Sn4In3SbSe10 (Pm)

Sn4In3SbSe10 was built from Sn2Sb2Te5 (Cm; itself made from Ge2Sb2Te5 by substitution) by replacing Te by Se, then replacing 75% of the Sb by In in an ordered pattern.

Structure relaxed by PBEsol in the program VASP. Relaxed separately: the machine-learned potential PET-OMat-S.

Computing times, on virtual CPUs of a shared server
Method | k-points | One run
PBEsol (VASP) | 5×3×3 | 3.2 min on 4 CPUs
PET-OMat-S | n/a | under 1 s on 1 CPU
One run is the wall time to compute the 18-atom cell from scratch, at fixed geometry with those k-points, plus any analysis of its bands, orbitals and charges, which differs between methods.

The density of states is a broadened average over interpolated bands, and can be 20% or more from the value at the Fermi level itself.

The crystal is monoclinic (Pm). Its primitive cell in extended XYZ format, in Å:
18
Lattice="-2.3674 5.2929 0 -5.8387 -2.6115 6.4464 5.8087 2.5981 6.4134" pbc="T T T"
Sn -0.103 -0.046 6.408
Sn 4.521 5.198 6.467
Sn -3.553 -1.589 7.672
Sn 1.142 3.687 7.63
In -1.151 -0.515 2.678
In -2.402 2.102 9.075
In 0.041 3.194 3.821
Sb 1.202 0.538 10.228
Se 1.107 0.495 3.769
Se -0.12 3.122 10.217
Se -2.335 -1.044 5.084
Se 2.256 4.185 5.047
Se -0.035 -0.016 0.069
Se -1.15 2.661 6.473
Se 2.385 1.067 7.821
Se -4.657 1.093 7.767
Se -1.146 -0.513 8.96
Se -2.257 2.166 2.684

Property | PBEsol | PET-OMat-S
Formation energy (eV/atom) | −0.393 | −0.396
Volume per atom (Å³) | 26.43 | 28.29
Density of states within 0.4 eV of E_F (states/eV per atom) | 0.28 | n/a

It has no band gap in PBEsol.

At 0 K, PET-OMat-S finds it unstable, with imaginary vibration at the zone centre (down to 41i cm⁻¹). Its PBEsol energy of mixing from Sn2Sb2Se5 and Sn2In2Se5 in the Cm structure is +3 meV/atom.